Relaxed structures: RbAg3Se2

Films of RbAg3Se2 were cut with (100) or (110) faces. Each has the bulk's composition, and bare surfaces. The in-plane lattice was held at the bulk's, and all atoms relaxed.

The (100) surface of RbAg3Se2 (C2/m), 15.0 Å film, relaxed in HSE06:
24
Lattice="9.0679 0 0 0 4.4475 0 0 0 26.4167" pbc="T T F"
Se 8.449 2.224 6.416
Ag 6.777 0 6.536
Rb 2.869 2.224 7.43
Ag 8.989 0 8.078
Ag 6.74 2.224 8.488
Se 5.245 0 8.835
Se 1.721 0 9.869
Ag 0.209 2.224 10.252
Ag 7.173 0 10.65
Rb 3.926 2.224 11.448
Ag 0.574 0 12.29
Se 7.475 2.224 12.296
Se 2.524 0 14.121
Ag 0.357 2.224 14.126
Rb 6.073 0 14.969
Ag 2.826 2.224 15.766
Ag 0.721 0 16.164
Se 8.277 2.224 16.547
Se 4.754 2.224 17.582
Ag 3.259 0 17.929
Ag 1.009 2.224 18.339
Rb 7.13 0 18.986
Ag 3.222 2.224 19.881
Se 1.55 0 20.001

The (100) surface of RbAg3Se2 (C2/m), 15.0 Å film, relaxed in PBEsol:
24
Lattice="8.8509 0 0 0 4.3209 0 0 0 26.4167" pbc="T T F"
Se 8.179 2.16 6.517
Ag 6.529 0 6.772
Rb 2.78 2.16 7.44
Ag 8.725 0 8.251
Ag 6.614 2.16 8.696
Se 5.026 0 8.981
Se 1.752 0 9.914
Ag 0.2 2.16 10.329
Ag 7.04 0 10.685
Rb 3.836 2.16 11.538
Ag 0.559 0 12.3
Se 7.245 2.16 12.353
Se 2.514 0 14.063
Ag 0.349 2.16 14.117
Rb 5.923 0 14.879
Ag 2.719 2.16 15.731
Ag 0.709 0 16.087
Se 8.007 2.16 16.503
Se 4.733 2.16 17.436
Ag 3.145 0 17.721
Ag 1.034 2.16 18.166
Rb 6.979 0 18.976
Ag 3.23 2.16 19.644
Se 1.58 0 19.899

The (100) surface of RbAg3Se2 (C2/m), 15.0 Å film, relaxed in r2SCAN:
24
Lattice="9.0097 0 0 0 4.3946 0 0 0 26.4167" pbc="T T F"
Se 8.381 2.197 6.413
Ag 6.708 0 6.626
Rb 2.834 2.197 7.412
Ag 8.888 0 8.163
Ag 6.748 2.197 8.564
Se 5.164 0 8.877
Se 1.731 0 9.891
Ag 0.168 2.197 10.294
Ag 7.152 0 10.639
Rb 3.906 2.197 11.472
Ag 0.542 0 12.303
Se 7.373 2.197 12.351
Se 2.561 0 14.066
Ag 0.383 2.197 14.114
Rb 6.028 0 14.945
Ag 2.782 2.197 15.778
Ag 0.757 0 16.123
Se 8.204 2.197 16.526
Se 4.77 2.197 17.54
Ag 3.186 0 17.853
Ag 1.046 2.197 18.254
Rb 7.101 0 19.004
Ag 3.227 2.197 19.791
Se 1.554 0 20.003

The (110) surface of RbAg3Se2 (C2/m), 8.3 Å film, relaxed in HSE06:
24
Lattice="9.068 -0.0759 0 -3.3997 8.0074 0 0 0 20.8402" pbc="T T F"
Se 0.328 5.238 6.524
Rb -2.755 6.578 6.642
Ag 2.095 6.954 6.829
Ag 1.639 3.312 7.366
Se 7.185 0.158 8.225
Se 2.366 1.097 8.202
Ag 4.921 1.436 8.322
Ag 0.381 6.09 8.942
Ag 3.285 5.532 8.973
Se 5.302 4.062 9.39
Rb -0.724 2.925 9.987
Ag 3.107 2.632 10.246
Ag 2.541 7.747 10.595
Rb -2.696 7.53 10.854
Se 0.346 6.317 11.45
Ag 5.267 4.29 11.898
Ag 2.363 4.847 11.867
Ag 4.126 0.936 12.518
Se 6.682 1.274 12.638
Se 1.863 2.213 12.615
Ag 4.009 7.067 13.474
Ag 3.553 3.425 14.012
Rb -0.666 3.877 14.198
Se 5.32 5.141 14.316

The (110) surface of RbAg3Se2 (C2/m), 8.3 Å film, relaxed in PBEsol:
24
Lattice="8.8509 0.0002 0 -3.2529 7.802 0 0 0 20.8402" pbc="T T F"
Se 0.48 5.147 6.653
Rb 6.176 6.206 6.71
Ag 2.235 6.841 6.93
Ag 1.759 3.254 7.541
Se 2.308 0.948 8.246
Se 7.146 0.249 8.312
Ag 4.827 1.374 8.448
Ag 3.127 5.337 9.049
Ag 0.472 6.269 9
Se 5.201 3.948 9.315
Rb -0.6 2.98 9.969
Ag 2.973 2.6 10.225
Ag 2.625 7.596 10.616
Rb -2.653 7.215 10.871
Se 0.398 6.248 11.525
Ag 5.127 3.927 11.84
Ag 2.471 4.858 11.791
Ag 4.024 1.019 12.392
Se 1.705 2.145 12.529
Se 6.543 1.446 12.594
Ag 3.839 6.941 13.299
Ag 3.363 3.354 13.91
Rb -0.577 3.989 14.13
Se 5.119 5.049 14.187

The (110) surface of RbAg3Se2 (C2/m), 8.3 Å film, relaxed in r2SCAN:
24
Lattice="9.0097 -0.0062 0 -3.3169 7.9368 0 0 0 20.8402" pbc="T T F"
Se 0.439 5.224 6.597
Rb 6.303 6.414 6.66
Ag 2.197 6.944 6.929
Ag 1.743 3.318 7.491
Se 2.37 1.03 8.24
Se 7.226 0.232 8.274
Ag 4.912 1.418 8.411
Ag 3.202 5.425 9.021
Ag 0.45 6.191 9.004
Se 5.331 4.07 9.309
Rb -0.624 2.96 9.979
Ag 3.092 2.673 10.246
Ag 2.599 7.692 10.595
Rb -2.695 7.411 10.861
Se 0.361 6.294 11.531
Ag 5.241 4.173 11.837
Ag 2.489 4.939 11.819
Ag 4.096 1.01 12.429
Se 6.638 1.397 12.601
Se 1.782 2.196 12.566
Ag 3.949 7.046 13.349
Ag 3.494 3.42 13.911
Rb -0.612 3.951 14.18
Se 5.252 5.14 14.243
